Lu6O6SeS2 (P-31m)

Lu6O6SeS2 was built from Yb2O2Se (P-3m1) by replacing 66.7% of the Se by S in an ordered pattern, then replacing Yb by Lu.

Method
VASP relaxed the cell in r2SCAN, with PBE PAW potentials (O, S, Se, Lu), a 520 eV cutoff, Gaussian smearing of 0.02 eV. That geometry also served for the hybrid HSE06 (VASP). A copy was also relaxed with PBEsol (VASP) and the machine-learned potential MACE-MPA-0.

Computing times, on virtual CPUs of a shared Intel Xeon server
Method | k-points | One run
r2SCAN (VASP) | 4×4×4 | 3.9 min on 4 CPUs
PBEsol (VASP) | 4×4×4 | 3.6 min on 2 CPUs
LAK (VASP) | 4×4×4 | 7.6 min on 2 CPUs
r2SCAN-L (VASP) | 4×4×4 | 74 s on 16 CPUs
r2SCAN50 (VASP) | 3×3×2 | 15 min on 16 CPUs
HSE06 (VASP) | 3×3×2 | 12 min on 16 CPUs
MACE-MPA-0 | n/a | under 1 s on 1 CPU
One run is the wall time to compute the 15-atom cell from scratch, at fixed geometry with those k-points, plus any analysis of its bands, orbitals and charges, which differs between methods.

The formation energy's elemental references include the S8 molecule.

Properties
Property | r2SCAN | HSE06 | PBEsol | MACE-MPA-0
Band gap (eV) | 3.13 | 3.80 | 2.55 | n/a
Formation energy (eV/atom) | −3.443 | n/a | −3.185 | n/a
Volume per atom (Å³) | 15.76 | n/a | 15.41 | 15.61
Bulk modulus (GPa) | 133 | n/a | 133 | 123
Harmonic-mean electron mass (m_e) | 0.506 | n/a | n/a | n/a
Harmonic-mean hole mass (m_e) | 0.79 | n/a | n/a | n/a
Shear modulus (GPa) | 74 | n/a | 73 | 74
Debye temperature from elasticity (K) | 378 | n/a | 373 | 376

In r2SCAN the gap is indirect; the valence edge is mainly S p and Se p. r2SCAN50 typically makes a semiconductor's gap 2.2 eV too wide. The hybrid r2SCAN50 in the program VASP disagrees on the band gap, giving 6.34 eV.

Stability
At 0 K, MACE-MPA-0 finds no imaginary vibration at the zone centre.

Structure
Trigonal, P-31m (No. 162), with a = 6.453 Å, c = 6.555 Å
O 6k (0, 0.3332, 0.372)
S 2c (1/3, 2/3, 0)
Se 1a (0, 0, 0)
Lu 6k (0, 0.6641, 0.285)

Lu has 4 O at 2.21 to 2.25, 2 S at 2.84 and 1 Se at 2.86 Å.